Relaxed structures: GdH3

Superlattices of GdH3 and DyH3 were built with (0001) interfaces. Each has n planes of Gd and then n of Dy, and n was varied. Each stands free: its atoms and lattice relaxed, so the two kinds of layer share one in-plane lattice. The two pure crystals are given unstrained, in the same structure.

GdH3 (P63/mmc), spin-polarized, relaxed in OFR2 (VASP):
{"group": "P6_3/mmc", "cell": {"a": 3.685, "c": 6.621}, "sites": [["Gd", "2c", "1/3", "2/3", 0.25], ["H", "2b", 0, 0, 0.25], ["H", "4f", "1/3", "2/3", 0.5939]]}

GdDyH6 (P-6m2), 1 + 1 superlattice, spin-polarized, relaxed in OFR2 (VASP):
{"group": "P-6m2", "cell": {"a": 3.662, "c": 6.6}, "sites": [["Dy", "1e", "2/3", "1/3", 0], ["Gd", "1d", "1/3", "2/3", 0.5], ["H", "1a", 0, 0, 0], ["H", "1b", 0, 0, 0.5], ["H", "2h", "1/3", "2/3", 0.1566], ["H", "2i", "2/3", "1/3", 0.3426]]}

DyH3 (P63/mmc), spin-polarized, relaxed in r2SCAN (VASP):
{"group": "P6_3/mmc", "cell": {"a": 3.653, "c": 6.585}, "sites": [["Dy", "2c", "1/3", "2/3", 0.25], ["H", "2b", 0, 0, 0.25], ["H", "4f", "1/3", "2/3", 0.592]]}
